Relaxed structures: BaGeF6

In BaGeF6, every Ge atom was replaced by Si or Ti. Each began in the structure of BaGeF6, and the atoms and the lattice relaxed within its symmetry.

BaGeF6 (R-3m), relaxed in r2SCAN (VASP):
{"group": "R-3m", "cell": {"a": 7.329, "c": 7.106}, "sites": [["Ba", "3b", 0, 0, 0.5], ["F", "18h", 0.1049, 0.5525, 0.8189], ["Ge", "3a", 0, 0, 0]]}

BaGeF6 (R-3m), relaxed in WC (GPAW):
{"group": "R-3m", "cell": {"a": 7.337, "c": 7.062}, "sites": [["Ba", "3b", 0, 0, 0.5], ["F", "18h", 0.1043, 0.5522, 0.8211], ["Ge", "3a", 0, 0, 0]]}

BaSiF6 (R-3m), relaxed in r2SCAN (VASP):
{"group": "R-3m", "cell": {"a": 7.183, "c": 6.979}, "sites": [["Ba", "3b", 0, 0, 0.5], ["F", "18h", 0.1103, 0.2206, 0.1434], ["Si", "3a", 0, 0, 0]]}

BaSiF6 (R-3m), relaxed in WC (GPAW):
{"group": "R-3m", "cell": {"a": 7.194, "c": 6.936}, "sites": [["Ba", "3b", 0, 0, 0.5], ["F", "18h", 0.1109, 0.2217, 0.1457], ["Si", "3a", 0, 0, 0]]}

BaTiF6 (R-3m), relaxed in WC (GPAW):
{"group": "R-3m", "cell": {"a": 7.377, "c": 7.166}, "sites": [["Ba", "3b", 0, 0, 0.5], ["F", "18h", 0.0996, 0.5498, 0.8245], ["Ti", "3a", 0, 0, 0]]}

BaTiF6 (R-3m), held on the lattice of BaGeF6, relaxed in r2SCAN (VASP):
{"group": "R-3m", "cell": {"a": 7.328, "c": 7.106}, "sites": [["Ba", "3b", 0, 0, 0.5], ["F", "18h", 0.0982, 0.5491, 0.8254], ["Ti", "3a", 0, 0, 0]]}

BaTiF6 (R-3m), held on the lattice of BaGeF6, relaxed in PBEsol (VASP):
{"group": "R-3m", "cell": {"a": 7.324, "c": 7.065}, "sites": [["Ba", "3b", 0, 0, 0.5], ["F", "18h", 0.0982, 0.5491, 0.8261], ["Ti", "3a", 0, 0, 0]]}

BaTiF6 (R-3m), held on the lattice of BaGeF6, relaxed in WC (GPAW):
{"group": "R-3m", "cell": {"a": 7.337, "c": 7.062}, "sites": [["Ba", "3b", 0, 0, 0.5], ["F", "18h", 0.0986, 0.5493, 0.8261], ["Ti", "3a", 0, 0, 0]]}
